Relaxed structures: MgZn3Se3Te

Films of MgZn3Se3Te with (11-20) faces were cut to different thicknesses. Each has the bulk's composition, and bare surfaces. Indices refer to the conventional cell of the ordered crystal (P3m1). The in-plane lattice was held at the bulk's, and all atoms relaxed.

MgZn3Se3Te (P3m1), relaxed in HSE06:
{"group": "P3m1", "cell": {"a": 4.155, "c": 13.604}, "sites": [["Mg", "1a", 0, 0, 0.7455], ["Se", "1a", 0, 0, 0.4437], ["Se", "1a", 0, 0, 0.9359], ["Se", "1c", "2/3", "1/3", 0.6817], ["Te", "1c", "2/3", "1/3", 0.1883], ["Zn", "1a", 0, 0, 0.2623], ["Zn", "1c", "2/3", "1/3", 0.4999], ["Zn", "1c", "2/3", "1/3", 0.9927]]}

The (11-20) surface of MgZn3Se3Te (P3m1), 4.1 Å film, relaxed in HSE06:
16
Lattice="13.6041 0 0 0 7.197 0 0 0 15.0551" pbc="T T F"
Te 11.148 1.166 6.135
Se 4.465 1.218 6.288
Se 0.966 5.968 6.442
Se 7.735 6.039 6.447
Zn 13.511 0.819 7.137
Zn 6.67 0.876 7.155
Zn 9.994 6.312 7.215
Mg 3.329 6.391 7.197
Zn 9.994 2.713 7.84
Mg 3.329 2.792 7.858
Zn 13.511 4.418 7.918
Zn 6.67 4.475 7.9
Se 0.966 2.37 8.613
Se 7.735 2.44 8.608
Se 4.465 4.816 8.767
Te 11.148 4.764 8.92

The (11-20) surface of MgZn3Se3Te (P3m1), 4.1 Å film, relaxed in PBEsol:
16
Lattice="13.4929 0 0 0 7.119 0 0 0 15.0551" pbc="T T F"
Te 11.058 1.123 6.145
Se 4.444 1.22 6.244
Se 0.954 5.89 6.435
Se 7.669 5.989 6.448
Zn 13.397 0.797 7.152
Zn 6.611 0.887 7.16
Zn 9.905 6.223 7.237
Mg 3.305 6.347 7.23
Zn 9.905 2.664 7.818
Mg 3.305 2.788 7.825
Zn 6.611 4.447 7.895
Zn 13.397 4.357 7.903
Se 0.954 2.331 8.62
Se 7.669 2.429 8.607
Se 4.444 4.779 8.811
Te 11.058 4.682 8.91

The (11-20) surface of MgZn3Se3Te (P3m1), 4.1 Å film, relaxed in r2SCAN:
16
Lattice="13.5578 0 0 0 7.1607 0 0 0 15.0551" pbc="T T F"
Te 11.107 1.156 6.138
Se 4.462 1.217 6.282
Se 0.956 5.932 6.451
Se 7.712 6.01 6.456
Zn 13.456 0.81 7.14
Zn 6.65 0.874 7.156
Zn 9.958 6.279 7.224
Mg 3.32 6.364 7.2
Zn 9.958 2.699 7.831
Mg 3.32 2.784 7.855
Zn 13.456 4.39 7.915
Zn 6.65 4.454 7.899
Se 0.956 2.352 8.604
Se 7.712 2.429 8.599
Se 4.462 4.798 8.773
Te 11.107 4.737 8.917

The (11-20) surface of MgZn3Se3Te (P3m1), 6.2 Å film, relaxed in HSE06:
24
Lattice="13.6041 0 0 0 7.197 0 0 0 17.1101" pbc="T T F"
Te 11.077 1.362 6.202
Se 4.382 1.34 6.331
Se 0.89 5.885 6.423
Se 7.616 5.924 6.436
Mg 3.328 6.326 6.792
Zn 9.928 6.362 6.847
Zn 13.489 0.8 6.935
Zn 6.622 0.844 6.952
Se 0.944 2.346 8.555
Zn 10.223 2.275 8.555
Mg 3.599 2.373 8.555
Se 7.688 2.388 8.555
Zn 0.25 4.824 8.555
Se 4.408 4.835 8.555
Zn 6.945 4.85 8.555
Te 11.126 4.789 8.555
Zn 6.622 0.844 10.158
Zn 13.489 0.8 10.175
Mg 3.328 6.326 10.319
Zn 9.928 6.362 10.263
Se 0.89 5.885 10.688
Se 7.616 5.924 10.675
Se 4.382 1.34 10.779
Te 11.077 1.362 10.908

The (11-20) surface of MgZn3Se3Te (P3m1), 6.2 Å film, relaxed in PBEsol:
24
Lattice="13.4929 0 0 0 7.119 0 0 0 17.1101" pbc="T T F"
Te 10.986 1.347 6.226
Se 4.368 1.349 6.316
Se 0.855 5.805 6.429
Se 7.562 5.859 6.451
Mg 3.292 6.271 6.804
Zn 9.846 6.301 6.908
Zn 6.564 0.826 7.001
Zn 13.364 0.775 6.99
Zn 10.129 2.22 8.555
Se 0.939 2.33 8.555
Mg 3.592 2.339 8.555
Se 7.632 2.381 8.555
Te 11.041 4.705 8.555
Zn 0.241 4.778 8.555
Se 4.397 4.789 8.555
Zn 6.899 4.817 8.555
Zn 6.564 0.826 10.109
Zn 13.364 0.775 10.121
Zn 9.846 6.301 10.202
Mg 3.292 6.271 10.306
Se 0.855 5.805 10.681
Se 7.562 5.859 10.659
Se 4.368 1.349 10.794
Te 10.986 1.347 10.885

The (11-20) surface of MgZn3Se3Te (P3m1), 6.2 Å film, relaxed in r2SCAN:
24
Lattice="13.5578 0 0 0 7.1607 0 0 0 17.1101" pbc="T T F"
Te 11.039 1.352 6.211
Se 4.381 1.337 6.334
Se 0.877 5.854 6.432
Se 7.596 5.899 6.449
Mg 3.319 6.289 6.785
Zn 9.892 6.335 6.879
Zn 6.598 0.837 6.981
Zn 13.434 0.789 6.964
Se 0.939 2.342 8.555
Zn 10.184 2.251 8.555
Mg 3.59 2.363 8.555
Se 7.667 2.386 8.555
Zn 0.24 4.804 8.555
Se 4.402 4.814 8.555
Zn 6.922 4.832 8.555
Te 11.088 4.753 8.555
Zn 6.598 0.837 10.13
Zn 13.434 0.789 10.146
Zn 9.892 6.335 10.232
Mg 3.319 6.289 10.325
Se 0.877 5.854 10.678
Se 7.596 5.899 10.661
Se 4.381 1.337 10.776
Te 11.039 1.352 10.899

The (11-20) surface of MgZn3Se3Te (P3m1), 8.2 Å film, relaxed in HSE06:
32
Lattice="13.6041 0 0 0 7.197 0 0 0 19.1652" pbc="T T F"
Te 11.079 1.322 6.088
Se 4.37 1.294 6.256
Se 0.866 5.922 6.447
Se 7.614 5.954 6.459
Mg 3.28 6.356 6.937
Zn 9.915 6.393 6.924
Zn 6.569 0.835 7.03
Zn 13.439 0.814 7.019
Zn 10.157 2.321 8.338
Mg 3.557 2.402 8.386
Zn 0.183 4.788 8.488
Zn 6.911 4.814 8.496
Se 0.937 2.367 8.568
Se 7.661 2.392 8.563
Se 4.399 4.819 8.614
Te 11.094 4.784 8.59
Se 4.399 1.22 10.551
Te 11.094 1.185 10.575
Se 0.937 5.965 10.597
Se 7.661 5.991 10.602
Zn 0.183 1.189 10.677
Zn 6.911 1.216 10.67
Zn 10.157 5.919 10.827
Mg 3.557 6 10.78
Zn 6.569 4.434 12.136
Zn 13.439 4.412 12.147
Mg 3.28 2.757 12.228
Zn 9.915 2.794 12.242
Se 0.866 2.324 12.718
Se 7.614 2.355 12.706
Se 4.37 4.893 12.909
Te 11.079 4.921 13.077

The (11-20) surface of MgZn3Se3Te (P3m1), 8.2 Å film, relaxed in PBEsol:
32
Lattice="13.4929 0 0 0 7.119 0 0 0 19.1652" pbc="T T F"
Te 10.99 1.308 6.116
Se 4.35 1.29 6.235
Se 0.829 5.84 6.475
Se 7.561 5.891 6.501
Mg 3.238 6.304 6.985
Zn 9.835 6.342 6.997
Zn 6.504 0.821 7.076
Zn 13.311 0.79 7.074
Zn 10.071 2.273 8.35
Mg 3.541 2.376 8.373
Zn 0.169 4.736 8.517
Zn 6.872 4.775 8.527
Se 0.925 2.345 8.578
Se 7.606 2.378 8.564
Te 11.002 4.712 8.612
Se 4.392 4.771 8.638
Se 4.392 1.211 10.527
Zn 0.169 1.177 10.648
Zn 6.872 1.216 10.638
Te 11.002 1.152 10.553
Se 0.925 5.904 10.587
Se 7.606 5.938 10.601
Zn 10.071 5.833 10.815
Mg 3.541 5.936 10.792
Zn 13.311 4.349 12.091
Zn 6.504 4.38 12.09
Mg 3.238 2.744 12.18
Zn 9.835 2.782 12.168
Se 0.829 2.28 12.69
Se 7.561 2.331 12.664
Se 4.35 4.85 12.93
Te 10.99 4.868 13.049

The (11-20) surface of MgZn3Se3Te (P3m1), 8.2 Å film, relaxed in r2SCAN:
32
Lattice="13.5578 0 0 0 7.1607 0 0 0 19.1652" pbc="T T F"
Te 11.04 1.316 6.101
Se 4.368 1.29 6.259
Se 0.85 5.889 6.467
Se 7.595 5.927 6.486
Mg 3.271 6.318 6.931
Zn 13.383 0.805 7.045
Zn 9.881 6.371 6.957
Zn 6.546 0.829 7.054
Zn 10.12 2.298 8.346
Mg 3.547 2.39 8.388
Zn 0.173 4.765 8.504
Zn 6.891 4.795 8.512
Se 0.93 2.358 8.57
Se 7.638 2.386 8.563
Se 4.394 4.797 8.615
Te 11.054 4.752 8.595
Se 4.394 1.217 10.55
Te 11.054 1.171 10.57
Se 0.93 5.939 10.596
Se 7.638 5.966 10.602
Zn 0.173 1.185 10.661
Zn 6.891 1.215 10.654
Zn 10.12 5.879 10.819
Mg 3.547 5.97 10.777
Zn 6.546 4.409 12.111
Zn 13.383 4.385 12.12
Mg 3.271 2.737 12.235
Zn 9.881 2.79 12.208
Se 0.85 2.309 12.698
Se 7.595 2.347 12.68
Se 4.368 4.871 12.906
Te 11.04 4.896 13.064

The (11-20) surface of MgZn3Se3Te (P3m1), 10.3 Å film, relaxed in HSE06:
40
Lattice="13.6041 0 0 0 7.197 0 0 0 21.2203" pbc="T T F"
Te 11.06 1.35 6.096
Se 4.35 1.322 6.285
Se 0.842 5.927 6.456
Se 7.584 5.955 6.462
Zn 9.893 6.401 6.846
Mg 3.268 6.356 6.859
Zn 6.55 0.839 7.032
Zn 13.419 0.82 7.014
Zn 10.145 2.319 8.373
Mg 3.537 2.382 8.451
Zn 0.174 4.802 8.522
Se 4.392 4.799 8.505
Zn 6.895 4.815 8.516
Te 11.092 4.778 8.47
Se 0.919 2.378 8.566
Se 7.65 2.397 8.566
Zn 0.155 1.172 10.61
Se 4.383 1.211 10.61
Zn 6.88 1.194 10.61
Te 11.079 1.205 10.61
Zn 10.117 5.949 10.61
Se 0.94 5.971 10.61
Mg 3.545 5.974 10.61
Se 7.634 5.983 10.61
Se 0.919 2.378 12.654
Se 7.65 2.397 12.654
Zn 0.174 4.802 12.699
Se 4.392 4.799 12.716
Zn 6.895 4.815 12.704
Zn 10.145 2.319 12.847
Mg 3.537 2.382 12.77
Te 11.092 4.778 12.75
Zn 6.55 0.839 14.189
Zn 13.419 0.82 14.206
Mg 3.268 6.356 14.361
Zn 9.893 6.401 14.375
Se 0.842 5.927 14.764
Se 7.584 5.955 14.758
Se 4.35 1.322 14.936
Te 11.06 1.35 15.124

The (11-20) surface of MgZn3Se3Te (P3m1), 10.3 Å film, relaxed in PBEsol:
40
Lattice="13.4929 0 0 0 7.119 0 0 0 21.2203" pbc="T T F"
Te 10.97 1.342 6.144
Se 4.334 1.327 6.281
Se 0.802 5.849 6.491
Se 7.531 5.893 6.508
Mg 3.228 6.304 6.895
Zn 9.812 6.351 6.928
Zn 6.487 0.824 7.096
Zn 13.291 0.799 7.088
Zn 10.055 2.276 8.402
Mg 3.517 2.35 8.459
Se 4.385 4.747 8.511
Te 11.001 4.709 8.499
Zn 6.856 4.772 8.546
Se 0.903 2.357 8.595
Se 7.593 2.379 8.593
Zn 0.158 4.751 8.553
Zn 0.143 1.154 10.61
Se 4.37 1.197 10.61
Zn 6.836 1.178 10.61
Te 10.988 1.185 10.61
Se 0.919 5.905 10.61
Mg 3.52 5.898 10.61
Se 7.585 5.921 10.61
Zn 10.04 5.878 10.61
Se 0.903 2.357 12.625
Se 7.593 2.379 12.627
Se 4.385 4.747 12.709
Te 11.001 4.709 12.721
Zn 0.158 4.751 12.667
Zn 6.856 4.772 12.674
Mg 3.517 2.35 12.761
Zn 10.055 2.276 12.818
Zn 6.487 0.824 14.124
Zn 13.291 0.799 14.133
Mg 3.228 6.304 14.325
Zn 9.812 6.351 14.292
Se 0.802 5.849 14.729
Se 7.531 5.893 14.712
Se 4.334 1.327 14.94
Te 10.97 1.342 15.077

The (11-20) surface of MgZn3Se3Te (P3m1), 10.3 Å film, relaxed in r2SCAN:
40
Lattice="13.5578 0 0 0 7.1607 0 0 0 21.2203" pbc="T T F"
Te 11.023 1.343 6.116
Se 4.35 1.318 6.291
Se 0.829 5.896 6.48
Se 7.565 5.929 6.491
Mg 3.26 6.318 6.856
Zn 9.858 6.379 6.887
Zn 13.364 0.812 7.05
Zn 6.527 0.833 7.066
Zn 10.107 2.3 8.385
Mg 3.526 2.37 8.455
Te 11.052 4.747 8.483
Zn 0.163 4.78 8.537
Se 4.388 4.776 8.509
Zn 6.875 4.794 8.531
Se 0.911 2.37 8.579
Se 7.627 2.39 8.579
Zn 0.146 1.164 10.61
Se 4.376 1.208 10.61
Zn 6.858 1.187 10.61
Te 11.039 1.194 10.61
Se 0.931 5.941 10.61
Mg 3.532 5.943 10.61
Zn 10.082 5.915 10.61
Se 7.612 5.955 10.61
Se 0.911 2.37 12.641
Se 7.627 2.39 12.641
Te 11.052 4.747 12.738
Zn 0.163 4.78 12.683
Se 4.388 4.776 12.711
Zn 6.875 4.794 12.689
Zn 10.107 2.3 12.835
Mg 3.526 2.37 12.765
Zn 6.527 0.833 14.154
Zn 13.364 0.812 14.17
Zn 9.858 6.379 14.333
Mg 3.26 6.318 14.364
Se 0.829 5.896 14.741
Se 7.565 5.929 14.729
Se 4.35 1.318 14.929
Te 11.023 1.343 15.104
